Relaxed structures: ZrTiN2

A uniaxial stress strained ZrTiN2 along [001]. Positive strain is tensile. The atoms and the rest of the lattice relaxed, so that the only stress is the imposed one.

ZrTiN2 (P4/mmm), -0.5% uniaxial strain along [001], relaxed in PBE (GPAW):
{"group": "P4/mmm", "cell": {"a": 3.15, "c": 4.407}, "sites": [["N", "1b", 0, 0, 0.5], ["N", "1c", 0.5, 0.5, 0], ["Ti", "1d", 0.5, 0.5, 0.5], ["Zr", "1a", 0, 0, 0]]}

ZrTiN2 (P4/mmm), +0.5% uniaxial strain along [001], relaxed in PBE (GPAW):
{"group": "P4/mmm", "cell": {"a": 3.144, "c": 4.452}, "sites": [["N", "1b", 0, 0, 0.5], ["N", "1c", 0.5, 0.5, 0], ["Ti", "1d", 0.5, 0.5, 0.5], ["Zr", "1a", 0, 0, 0]]}

ZrTiN2 (P4/mmm), +1% uniaxial strain along [001], relaxed in PBE (GPAW):
{"group": "P4/mmm", "cell": {"a": 3.141, "c": 4.474}, "sites": [["N", "1b", 0, 0, 0.5], ["N", "1c", 0.5, 0.5, 0], ["Ti", "1d", 0.5, 0.5, 0.5], ["Zr", "1a", 0, 0, 0]]}

ZrTiN2 (P4/mmm), +1% uniaxial strain along [001], other dimensions held, relaxed in PBE (GPAW):
{"group": "P4/mmm", "cell": {"a": 3.147, "c": 4.474}, "sites": [["N", "1b", 0, 0, 0.5], ["N", "1c", 0.5, 0.5, 0], ["Ti", "1d", 0.5, 0.5, 0.5], ["Zr", "1a", 0, 0, 0]]}
